Relaxed structures: Nb2CuAl3

The amount of Pd in Nb2CuAl3 was varied, by putting it in place of one Cu atom in cells of 72, 36 and 24 atoms. In each cell the atoms and the lattice relaxed.

Nb2CuAl3 (P63/mmc), relaxed in rev-vdW-DF2 (VASP):
{"group": "P6_3/mmc", "cell": {"a": 5.136, "c": 7.961}, "sites": [["Al", "6h", 0.1694, 0.3388, 0.75], ["Cu", "2a", 0, 0, 0], ["Nb", "4f", "1/3", "2/3", 0.0692]]}

Nb2CuAl3 (P63/mmc), relaxed in OFR2 (VASP):
{"group": "P6_3/mmc", "cell": {"a": 5.103, "c": 7.917}, "sites": [["Al", "6h", 0.1692, 0.3384, 0.75], ["Cu", "2a", 0, 0, 0], ["Nb", "4f", "1/3", "2/3", 0.0691]]}

Nb2CuAl3 (P63/mmc), relaxed in r2SCAN+SOC (our DFT code):
{"group": "P6_3/mmc", "cell": {"a": 5.125, "c": 7.959}, "sites": [["Al", "6h", 0.1691, 0.3383, 0.75], ["Cu", "2a", 0, 0, 0], ["Nb", "4f", "1/3", "2/3", 0.069]]}

Nb2CuAl3 (P63/mmc), relaxed in HISS (our DFT code):
{"group": "P6_3/mmc", "cell": {"a": 5.11, "c": 7.934}, "sites": [["Al", "6h", 0.1696, 0.3393, 0.75], ["Cu", "2a", 0, 0, 0], ["Nb", "4f", "1/3", "2/3", 0.0687]]}

Nb2CuAl3 (P63/mmc), relaxed in HSE06 (our DFT code):
{"group": "P6_3/mmc", "cell": {"a": 5.126, "c": 7.946}, "sites": [["Al", "6h", 0.1696, 0.3393, 0.75], ["Cu", "2a", 0, 0, 0], ["Nb", "4f", "1/3", "2/3", 0.0693]]}

Nb2CuAl3 (P63/mmc), relaxed in optB88-vdW (CP2K):
{"group": "P6_3/mmc", "cell": {"a": 5.145, "c": 8.004}, "sites": [["Al", "6h", 0.1697, 0.3394, 0.75], ["Cu", "2a", 0, 0, 0], ["Nb", "4f", "1/3", "2/3", 0.0697]]}

Pd substituting for Cu in Nb2CuAl3 (P63/mmc), 8.33% Pd, relaxed in r2SCAN (our DFT code):
{"group": "P-31m", "cell": {"a": 8.89, "c": 15.925}, "sites": [["Al", "6k", 0, 0.1692, 0.3751], ["Al", "6k", 0, 0.1699, 0.8739], ["Al", "12l", 0.1642, 0.4976, 0.875], ["Al", "12l", 0.1642, 0.4975, 0.3751], ["Cu", "1b", 0, 0, 0.5], ["Cu", "2c", "1/3", "2/3", 0], ["Cu", "2d", "1/3", "2/3", 0.5], ["Cu", "2e", 0, 0, 0.2506], ["Cu", "4h", "1/3", "2/3", 0.2501], ["Nb", "6k", 0, 0.3334, 0.5345], ["Nb", "6k", 0, 0.3334, 0.7151], ["Nb", "6k", 0, 0.3341, 0.2158], ["Nb", "6k", 0, 0.3353, 0.035], ["Pd", "1a", 0, 0, 0]]}

Pd substituting for Cu in Nb2CuAl3 (P63/mmc), 8.33% Pd, relaxed in PBEsol (our DFT code):
{"group": "P-31m", "cell": {"a": 8.862, "c": 15.808}, "sites": [["Al", "6k", 0, 0.1694, 0.3752], ["Al", "6k", 0, 0.1702, 0.8737], ["Al", "12l", 0.164, 0.4975, 0.875], ["Al", "12l", 0.164, 0.4973, 0.375], ["Cu", "1b", 0, 0, 0.5], ["Cu", "2c", "1/3", "2/3", 0], ["Cu", "2d", "1/3", "2/3", 0.5], ["Cu", "2e", 0, 0, 0.2507], ["Cu", "4h", "1/3", "2/3", 0.2501], ["Nb", "6k", 0, 0.3334, 0.7149], ["Nb", "6k", 0, 0.3335, 0.5348], ["Nb", "6k", 0, 0.3342, 0.2155], ["Nb", "6k", 0, 0.335, 0.0352], ["Pd", "1a", 0, 0, 0]]}

Pd substituting for Cu in Nb2CuAl3 (P63/mmc), 8.33% Pd, relaxed in r2SCAN+SOC (our DFT code):
{"group": "P-31m", "cell": {"a": 8.888, "c": 15.926}, "sites": [["Al", "6k", 0, 0.1692, 0.3751], ["Al", "6k", 0, 0.1699, 0.8739], ["Al", "12l", 0.1642, 0.4976, 0.875], ["Al", "12l", 0.1642, 0.4975, 0.3751], ["Cu", "1b", 0, 0, 0.5], ["Cu", "2c", "1/3", "2/3", 0], ["Cu", "2d", "1/3", "2/3", 0.5], ["Cu", "2e", 0, 0, 0.2506], ["Cu", "4h", "1/3", "2/3", 0.2501], ["Nb", "6k", 0, 0.3334, 0.7152], ["Nb", "6k", 0, 0.3334, 0.5344], ["Nb", "6k", 0, 0.3341, 0.2158], ["Nb", "6k", 0, 0.3353, 0.0349], ["Pd", "1a", 0, 0, 0]]}

Pd substituting for Cu in Nb2CuAl3 (P63/mmc), 8.33% Pd, relaxed in HISS (our DFT code):
{"group": "P-31m", "cell": {"a": 8.862, "c": 15.877}, "sites": [["Al", "6k", 0, 0.1696, 0.375], ["Al", "6k", 0, 0.1701, 0.8744], ["Al", "12l", 0.1637, 0.4969, 0.875], ["Al", "12l", 0.1637, 0.497, 0.375], ["Cu", "1b", 0, 0, 0.5], ["Cu", "2c", "1/3", "2/3", 0], ["Cu", "2d", "1/3", "2/3", 0.5], ["Cu", "2e", 0, 0, 0.2503], ["Cu", "4h", "1/3", "2/3", 0.2501], ["Nb", "6k", 0, 0.3334, 0.5346], ["Nb", "6k", 0, 0.3334, 0.7151], ["Nb", "6k", 0, 0.334, 0.2156], ["Nb", "6k", 0, 0.3354, 0.035], ["Pd", "1a", 0, 0, 0]]}

Pd substituting for Cu in Nb2CuAl3 (P63/mmc), 8.33% Pd, relaxed in HSE06 (our DFT code):
{"group": "P-31m", "cell": {"a": 8.886, "c": 15.91}, "sites": [["Al", "6k", 0, 0.1696, 0.375], ["Al", "6k", 0, 0.1701, 0.8744], ["Al", "12l", 0.1637, 0.497, 0.875], ["Al", "12l", 0.1638, 0.4971, 0.375], ["Cu", "1b", 0, 0, 0.5], ["Cu", "2c", "1/3", "2/3", 0], ["Cu", "2d", "1/3", "2/3", 0.5], ["Cu", "2e", 0, 0, 0.2503], ["Cu", "4h", "1/3", "2/3", 0.2501], ["Nb", "6k", 0, 0.3334, 0.5346], ["Nb", "6k", 0, 0.3334, 0.7151], ["Nb", "6k", 0, 0.334, 0.2156], ["Nb", "6k", 0, 0.3353, 0.0351], ["Pd", "1a", 0, 0, 0]]}

Pd substituting for Cu in Nb2CuAl3 (P63/mmc), 16.7% Pd, relaxed in r2SCAN (our DFT code):
{"group": "R-3", "cell": {"a": 8.904, "c": 23.879}, "sites": [["Al", "18f", 0, 0.8301, 0.9159], ["Al", "18f", 0.0001, 0.831, 0.2501], ["Al", "18f", 0.0002, 0.1691, 0.4167], ["Cu", "3b", 0, 0, 0.5], ["Cu", "6c", 0, 0, 0.167], ["Cu", "6c", 0, 0, 0.3334], ["Nb", "18f", 0.0001, 0.3342, 0.8564], ["Nb", "18f", 0.0002, 0.665, 0.0234], ["Pd", "3a", 0, 0, 0]]}

Pd substituting for Cu in Nb2CuAl3 (P63/mmc), 16.7% Pd, relaxed in PBEsol (our DFT code):
{"group": "R-3", "cell": {"a": 8.874, "c": 23.715}, "sites": [["Al", "18f", 0, 0.8299, 0.0842], ["Al", "18f", 0.0002, 0.1694, 0.2502], ["Al", "18f", 0.0002, 0.8309, 0.4167], ["Cu", "3b", 0, 0, 0.5], ["Cu", "6c", 0, 0, 0.1671], ["Cu", "6c", 0, 0, 0.3334], ["Nb", "18f", 0.0001, 0.666, 0.8566], ["Nb", "18f", 0.0003, 0.335, 0.0235], ["Pd", "3a", 0, 0, 0]]}

Pd substituting for Cu in Nb2CuAl3 (P63/mmc), 16.7% Pd, relaxed in r2SCAN+SOC (our DFT code):
{"group": "R-3", "cell": {"a": 8.903, "c": 23.881}, "sites": [["Al", "18f", 0, 0.1699, 0.9159], ["Al", "18f", 0.0001, 0.1691, 0.2501], ["Al", "18f", 0.0002, 0.8311, 0.4167], ["Cu", "3b", 0, 0, 0.5], ["Cu", "6c", 0, 0, 0.167], ["Cu", "6c", 0, 0, 0.3334], ["Nb", "18f", 0.0001, 0.666, 0.8564], ["Nb", "18f", 0.0002, 0.3353, 0.0233], ["Pd", "3a", 0, 0, 0]]}

Pd substituting for Cu in Nb2CuAl3 (P63/mmc), 16.7% Pd, relaxed in HISS (our DFT code):
{"group": "R-3", "cell": {"a": 8.874, "c": 23.82}, "sites": [["Al", "18f", 0, 0.1696, 0.7499], ["Al", "18f", 0, 0.1697, 0.4166], ["Al", "18f", 0.0001, 0.8299, 0.9163], ["Cu", "3b", 0, 0, 0.5], ["Cu", "6c", 0, 0, 0.1668], ["Cu", "6c", 0, 0, 0.3334], ["Nb", "18f", 0.0001, 0.3341, 0.8563], ["Nb", "18f", 0.0002, 0.6648, 0.0233], ["Pd", "3a", 0, 0, 0]]}

Pd substituting for Cu in Nb2CuAl3 (P63/mmc), 16.7% Pd, relaxed in HSE06 (our DFT code):
{"group": "R-3", "cell": {"a": 8.9, "c": 23.856}, "sites": [["Al", "18f", 0.0001, 0.1702, 0.9163], ["Al", "18f", 0.0001, 0.1696, 0.2501], ["Al", "18f", 0.0001, 0.8305, 0.4166], ["Cu", "3b", 0, 0, 0.5], ["Cu", "6c", 0, 0, 0.1669], ["Cu", "6c", 0, 0, 0.3334], ["Nb", "18f", 0.0001, 0.666, 0.8565], ["Nb", "18f", 0.0002, 0.3353, 0.0234], ["Pd", "3a", 0, 0, 0]]}

Pd substituting for Cu in Nb2CuAl3 (P63/mmc), 25% Pd, relaxed in r2SCAN (our DFT code):
{"group": "P-3m1", "cell": {"a": 5.148, "c": 15.918}, "sites": [["Al", "6i", 0.1691, 0.3383, 0.3753], ["Al", "6i", 0.1698, 0.3397, 0.8735], ["Cu", "1b", 0, 0, 0.5], ["Cu", "2c", 0, 0, 0.251], ["Nb", "2d", "1/3", "2/3", 0.0362], ["Nb", "2d", "1/3", "2/3", 0.2161], ["Nb", "2d", "1/3", "2/3", 0.5345], ["Nb", "2d", "1/3", "2/3", 0.7143], ["Pd", "1a", 0, 0, 0]]}

Pd substituting for Cu in Nb2CuAl3 (P63/mmc), 25% Pd, relaxed in PBEsol (our DFT code):
{"group": "P-3m1", "cell": {"a": 5.132, "c": 15.802}, "sites": [["Al", "6i", 0.1694, 0.3387, 0.3753], ["Al", "6i", 0.17, 0.3401, 0.8735], ["Cu", "1b", 0, 0, 0.5], ["Cu", "2c", 0, 0, 0.251], ["Nb", "2d", "1/3", "2/3", 0.0363], ["Nb", "2d", "1/3", "2/3", 0.2159], ["Nb", "2d", "1/3", "2/3", 0.5347], ["Nb", "2d", "1/3", "2/3", 0.7141], ["Pd", "1a", 0, 0, 0]]}

Pd substituting for Cu in Nb2CuAl3 (P63/mmc), 25% Pd, relaxed in rev-vdW-DF2 (VASP):
{"group": "P-3m1", "cell": {"a": 5.16, "c": 15.908}, "sites": [["Al", "6i", 0.1694, 0.3389, 0.3753], ["Al", "6i", 0.1702, 0.3404, 0.8736], ["Cu", "1b", 0, 0, 0.5], ["Cu", "2c", 0, 0, 0.2509], ["Nb", "2d", "1/3", "2/3", 0.0362], ["Nb", "2d", "1/3", "2/3", 0.216], ["Nb", "2d", "1/3", "2/3", 0.5346], ["Nb", "2d", "1/3", "2/3", 0.7143], ["Pd", "1a", 0, 0, 0]]}

Pd substituting for Cu in Nb2CuAl3 (P63/mmc), 25% Pd, relaxed in OFR2 (VASP):
{"group": "P-3m1", "cell": {"a": 5.126, "c": 15.83}, "sites": [["Al", "6i", 0.1692, 0.3384, 0.3753], ["Al", "6i", 0.1699, 0.3398, 0.8734], ["Cu", "1b", 0, 0, 0.5], ["Cu", "2c", 0, 0, 0.251], ["Nb", "2d", "1/3", "2/3", 0.0362], ["Nb", "2d", "1/3", "2/3", 0.2161], ["Nb", "2d", "1/3", "2/3", 0.5345], ["Nb", "2d", "1/3", "2/3", 0.7143], ["Pd", "1a", 0, 0, 0]]}

Pd substituting for Cu in Nb2CuAl3 (P63/mmc), 25% Pd, relaxed in r2SCAN+SOC (our DFT code):
{"group": "P-3m1", "cell": {"a": 5.148, "c": 15.919}, "sites": [["Al", "6i", 0.1691, 0.3382, 0.3753], ["Al", "6i", 0.1698, 0.3397, 0.8735], ["Cu", "1b", 0, 0, 0.5], ["Cu", "2c", 0, 0, 0.251], ["Nb", "2d", "1/3", "2/3", 0.0362], ["Nb", "2d", "1/3", "2/3", 0.2161], ["Nb", "2d", "1/3", "2/3", 0.5344], ["Nb", "2d", "1/3", "2/3", 0.7144], ["Pd", "1a", 0, 0, 0]]}

Pd substituting for Cu in Nb2CuAl3 (P63/mmc), 25% Pd, relaxed in HISS (our DFT code):
{"group": "P-3m1", "cell": {"a": 5.13, "c": 15.883}, "sites": [["Al", "6i", 0.1695, 0.3391, 0.3752], ["Al", "6i", 0.1702, 0.3403, 0.8742], ["Cu", "1b", 0, 0, 0.5], ["Cu", "2c", 0, 0, 0.2507], ["Nb", "2d", "1/3", "2/3", 0.0363], ["Nb", "2d", "1/3", "2/3", 0.216], ["Nb", "2d", "1/3", "2/3", 0.5346], ["Nb", "2d", "1/3", "2/3", 0.7144], ["Pd", "1a", 0, 0, 0]]}

Pd substituting for Cu in Nb2CuAl3 (P63/mmc), 25% Pd, relaxed in HSE06 (our DFT code):
{"group": "P-3m1", "cell": {"a": 5.145, "c": 15.909}, "sites": [["Al", "6i", 0.1695, 0.3391, 0.3751], ["Al", "6i", 0.1702, 0.3404, 0.8741], ["Cu", "1b", 0, 0, 0.5], ["Cu", "2c", 0, 0, 0.2506], ["Nb", "2d", "1/3", "2/3", 0.0366], ["Nb", "2d", "1/3", "2/3", 0.2158], ["Nb", "2d", "1/3", "2/3", 0.5347], ["Nb", "2d", "1/3", "2/3", 0.7142], ["Pd", "1a", 0, 0, 0]]}

Pd substituting for Cu in Nb2CuAl3 (P63/mmc), 25% Pd, relaxed in optB88-vdW (CP2K):
{"group": "P-3m1", "cell": {"a": 5.17, "c": 15.986}, "sites": [["Al", "6i", 0.1698, 0.3395, 0.3752], ["Al", "6i", 0.1705, 0.3411, 0.8737], ["Cu", "1b", 0, 0, 0.5], ["Cu", "2c", 0, 0, 0.2509], ["Nb", "2d", "1/3", "2/3", 0.0366], ["Nb", "2d", "1/3", "2/3", 0.2156], ["Nb", "2d", "1/3", "2/3", 0.5349], ["Nb", "2d", "1/3", "2/3", 0.714], ["Pd", "1a", 0, 0, 0]]}
